Relaxed structures: Cd4HgTe5

Films of Cd4HgTe5 with (100) faces were cut to different thicknesses. Each has the bulk's composition, and bare surfaces. Indices refer to the conventional cell of the ordered crystal (I-4m2). On the cubic axes of the simpler crystal in which Cd and Hg aren't told apart, (100) is of the type {110}. The in-plane lattice was held at the bulk's, and all atoms relaxed.

Cd4HgTe5 (I-4m2), relaxed in HSE06:
{"group": "I-4m2", "cell": {"a": 4.644, "c": 32.775}, "sites": [["Cd", "4e", 0, 0, 0.0999], ["Cd", "4e", 0, 0, 0.3], ["Hg", "2b", 0, 0, 0.5], ["Te", "2c", 0, 0.5, 0.25], ["Te", "4f", 0, 0.5, 0.05], ["Te", "4f", 0, 0.5, 0.65]]}

The (100) surface of Cd4HgTe5 (I-4m2), 4.6 Å film, relaxed in HSE06:
20
Lattice="4.6442 0 0 0 32.7736 0 0 0 15.2986" pbc="T T F"
Te 0 7.973 6.229
Te 0 14.499 6.21
Te 0 1.371 6.265
Te 0 21.076 6.279
Te 0 27.629 6.257
Hg 2.322 0.21 7.304
Cd 2.322 6.812 7.261
Cd 2.322 13.343 7.254
Cd 2.322 19.904 7.294
Cd 2.322 26.471 7.293
Cd 0 3.517 8.005
Cd 0 10.084 8.005
Hg 0 16.597 7.994
Cd 0 23.199 8.037
Cd 0 29.73 8.044
Te 2.322 4.689 9.02
Te 2.322 11.242 9.041
Te 2.322 17.758 9.033
Te 2.322 24.36 9.069
Te 2.322 30.886 9.088

The (100) surface of Cd4HgTe5 (I-4m2), 4.6 Å film, relaxed in PBEsol:
20
Lattice="4.5972 0 0 0 32.3917 0 0 0 15.2986" pbc="T T F"
Te 0 7.885 6.222
Te 0 14.317 6.2
Te 0 27.303 6.245
Te 0 1.356 6.26
Te 0 20.833 6.276
Hg 2.299 0.204 7.318
Cd 2.299 6.741 7.272
Cd 2.299 13.179 7.263
Cd 2.299 19.68 7.31
Cd 2.299 26.166 7.302
Cd 0 3.484 7.989
Cd 0 9.97 7.996
Hg 0 16.4 7.981
Cd 0 22.937 8.026
Cd 0 29.375 8.036
Te 2.299 4.638 9.023
Te 2.299 17.552 9.039
Te 2.299 11.107 9.053
Te 2.299 24.081 9.077
Te 2.299 30.513 9.098

The (100) surface of Cd4HgTe5 (I-4m2), 4.6 Å film, relaxed in r2SCAN:
20
Lattice="4.6433 0 0 0 32.7484 0 0 0 15.2986" pbc="T T F"
Te 0 7.965 6.224
Te 0 14.475 6.197
Te 0 27.603 6.248
Te 0 1.368 6.255
Te 0 21.055 6.275
Hg 2.322 0.21 7.319
Cd 2.322 6.815 7.275
Cd 2.322 13.335 7.266
Cd 2.322 19.895 7.309
Cd 2.322 26.458 7.305
Cd 0 3.52 7.99
Cd 0 10.084 7.994
Hg 0 16.584 7.98
Cd 0 23.19 8.024
Cd 0 29.709 8.032
Te 2.322 4.681 9.024
Te 2.322 17.742 9.043
Te 2.322 11.229 9.05
Te 2.322 24.34 9.074
Te 2.322 30.85 9.101

The (100) surface of Cd4HgTe5 (I-4m2), 6.9 Å film, relaxed in HSE06:
30
Lattice="4.6442 0 0 0 32.7736 0 0 0 17.5972" pbc="T T F"
Te 0 1.636 6.315
Te 0 8.21 6.307
Te 0 14.748 6.281
Te 0 21.27 6.308
Te 0 27.835 6.308
Cd 2.322 13.374 6.936
Hg 2.322 0.281 6.995
Cd 2.322 6.838 6.959
Cd 2.322 19.896 6.963
Cd 2.322 26.459 6.96
Cd 0 3.019 8.799
Te 2.322 4.726 8.799
Cd 0 9.579 8.799
Te 2.322 11.285 8.799
Hg 0 16.045 8.799
Te 2.322 17.783 8.799
Cd 0 22.64 8.799
Te 2.322 24.348 8.799
Cd 0 29.205 8.799
Te 2.322 30.915 8.799
Hg 2.322 0.281 10.602
Cd 2.322 6.838 10.638
Cd 2.322 19.896 10.634
Cd 2.322 26.459 10.638
Cd 2.322 13.374 10.661
Te 0 1.636 11.282
Te 0 8.21 11.29
Te 0 14.748 11.316
Te 0 21.27 11.289
Te 0 27.835 11.289

The (100) surface of Cd4HgTe5 (I-4m2), 6.9 Å film, relaxed in PBEsol:
30
Lattice="4.5972 0 0 0 32.3917 0 0 0 17.5972" pbc="T T F"
Te 0 1.635 6.326
Te 0 8.129 6.316
Te 0 14.578 6.283
Te 0 21.032 6.318
Te 0 27.515 6.317
Hg 2.299 0.288 7.044
Cd 2.299 6.778 7.016
Cd 2.299 13.227 6.986
Cd 2.299 19.681 7.02
Cd 2.299 26.163 7.017
Cd 0 2.968 8.799
Te 2.299 4.654 8.799
Cd 0 9.445 8.799
Te 2.299 11.131 8.799
Hg 0 15.826 8.799
Te 2.299 17.555 8.799
Cd 0 22.352 8.799
Te 2.299 24.038 8.799
Cd 0 28.837 8.799
Te 2.299 30.525 8.799
Hg 2.299 0.288 10.553
Cd 2.299 6.778 10.581
Cd 2.299 13.227 10.611
Cd 2.299 19.681 10.577
Cd 2.299 26.163 10.581
Te 0 1.635 11.271
Te 0 8.129 11.282
Te 0 14.578 11.314
Te 0 21.032 11.28
Te 0 27.515 11.28

The (100) surface of Cd4HgTe5 (I-4m2), 6.9 Å film, relaxed in r2SCAN:
30
Lattice="4.6433 0 0 0 32.7484 0 0 0 17.5972" pbc="T T F"
Te 0 1.646 6.31
Te 0 8.211 6.302
Te 0 14.735 6.262
Te 0 21.254 6.303
Te 0 27.811 6.301
Hg 2.322 0.293 7.024
Cd 2.322 6.85 6.988
Cd 2.322 13.376 6.956
Cd 2.322 19.891 6.992
Cd 2.322 26.449 6.986
Cd 0 3.005 8.799
Te 2.322 4.716 8.799
Cd 0 9.562 8.799
Te 2.322 11.272 8.799
Hg 0 15.994 8.799
Te 2.322 17.757 8.799
Cd 0 22.606 8.799
Te 2.322 24.317 8.799
Cd 0 29.161 8.799
Te 2.322 30.872 8.799
Hg 2.322 0.293 10.573
Cd 2.322 6.85 10.609
Cd 2.322 13.376 10.641
Cd 2.322 19.891 10.605
Cd 2.322 26.449 10.611
Te 0 1.646 11.288
Te 0 8.211 11.296
Te 0 14.735 11.336
Te 0 21.254 11.294
Te 0 27.811 11.296

The (100) surface of Cd4HgTe5 (I-4m2), 9.2 Å film, relaxed in HSE06:
40
Lattice="4.6442 0 0 0 32.7736 0 0 0 19.8958" pbc="T T F"
Te 0 1.596 6.242
Te 0 8.173 6.248
Te 0 14.703 6.23
Te 0 21.273 6.244
Te 0 27.818 6.223
Hg 2.322 0.319 7.085
Cd 2.322 6.884 7.078
Cd 2.322 13.42 7.088
Cd 2.322 19.986 7.076
Cd 2.322 26.538 7.063
Cd 0 3.126 8.595
Cd 0 9.692 8.607
Hg 0 16.244 8.553
Cd 0 22.794 8.6
Cd 0 29.366 8.56
Te 2.322 4.771 8.891
Te 2.322 11.334 8.921
Te 2.322 17.883 8.899
Te 2.322 24.438 8.892
Te 2.322 30.994 8.901
Te 0 1.496 10.996
Te 0 8.051 11.004
Te 0 14.607 10.995
Te 0 21.158 11.005
Te 0 27.721 10.975
Cd 2.322 6.407 11.295
Cd 2.322 12.979 11.336
Cd 2.322 19.513 11.301
Cd 2.322 26.079 11.289
Hg 2.322 32.631 11.343
Cd 0 3.599 12.819
Cd 0 10.151 12.833
Hg 0 16.705 12.811
Cd 0 23.271 12.818
Cd 0 29.806 12.807
Te 2.322 24.56 13.647
Te 2.322 4.886 13.652
Te 2.322 11.431 13.673
Te 2.322 17.983 13.654
Te 2.322 31.089 13.666

The (100) surface of Cd4HgTe5 (I-4m2), 9.2 Å film, relaxed in PBEsol:
40
Lattice="4.5972 0 0 0 32.3917 0 0 0 19.8958" pbc="T T F"
Te 0 14.528 6.243
Te 0 27.493 6.242
Te 0 1.589 6.258
Te 0 8.083 6.267
Te 0 21.034 6.266
Hg 2.299 0.325 7.138
Cd 2.299 6.824 7.144
Cd 2.299 13.277 7.147
Cd 2.299 19.778 7.147
Cd 2.299 26.244 7.131
Cd 0 3.082 8.601
Cd 0 9.57 8.614
Hg 0 16.044 8.565
Cd 0 22.519 8.614
Cd 0 29.007 8.571
Te 2.299 4.706 8.913
Te 2.299 11.19 8.944
Te 2.299 17.67 8.927
Te 2.299 24.142 8.92
Te 2.299 30.615 8.924
Te 0 1.474 10.969
Te 0 7.946 10.976
Te 0 14.419 10.972
Te 0 20.902 10.982
Te 0 27.386 10.951
Cd 2.299 6.323 11.282
Cd 2.299 12.811 11.325
Cd 2.299 19.278 11.295
Cd 2.299 25.766 11.282
Hg 2.299 32.24 11.331
Cd 0 3.582 12.749
Cd 0 29.473 12.749
Cd 0 10.048 12.765
Hg 0 16.521 12.758
Cd 0 23.02 12.752
Te 2.299 4.838 13.63
Te 2.299 17.785 13.638
Te 2.299 24.278 13.629
Te 2.299 11.297 13.654
Te 2.299 30.724 13.653

The (100) surface of Cd4HgTe5 (I-4m2), 9.2 Å film, relaxed in r2SCAN:
40
Lattice="4.6433 0 0 0 32.7484 0 0 0 19.8958" pbc="T T F"
Te 0 1.6 6.23
Te 0 8.169 6.241
Te 0 14.681 6.211
Te 0 21.257 6.241
Te 0 27.791 6.213
Hg 2.322 0.333 7.115
Cd 2.322 6.899 7.108
Cd 2.322 13.424 7.118
Cd 2.322 19.99 7.113
Cd 2.322 26.532 7.093
Hg 0 16.221 8.538
Cd 0 3.117 8.586
Cd 0 9.678 8.603
Cd 0 22.768 8.601
Cd 0 29.333 8.552
Te 2.322 4.762 8.893
Te 2.322 11.319 8.929
Te 2.322 17.866 8.911
Te 2.322 24.412 8.9
Te 2.322 30.956 8.91
Te 0 1.492 10.985
Te 0 8.038 10.996
Te 0 14.582 10.986
Te 0 21.136 11.003
Te 0 27.693 10.966
Cd 2.322 6.394 11.295
Cd 2.322 12.959 11.344
Cd 2.322 19.492 11.309
Cd 2.322 26.053 11.292
Hg 2.322 32.595 11.358
Cd 0 3.616 12.783
Cd 0 10.158 12.803
Hg 0 16.707 12.78
Cd 0 23.273 12.787
Cd 0 29.799 12.778
Te 2.322 4.883 13.655
Te 2.322 11.417 13.683
Te 2.322 17.974 13.666
Te 2.322 24.543 13.655
Te 2.322 31.055 13.685
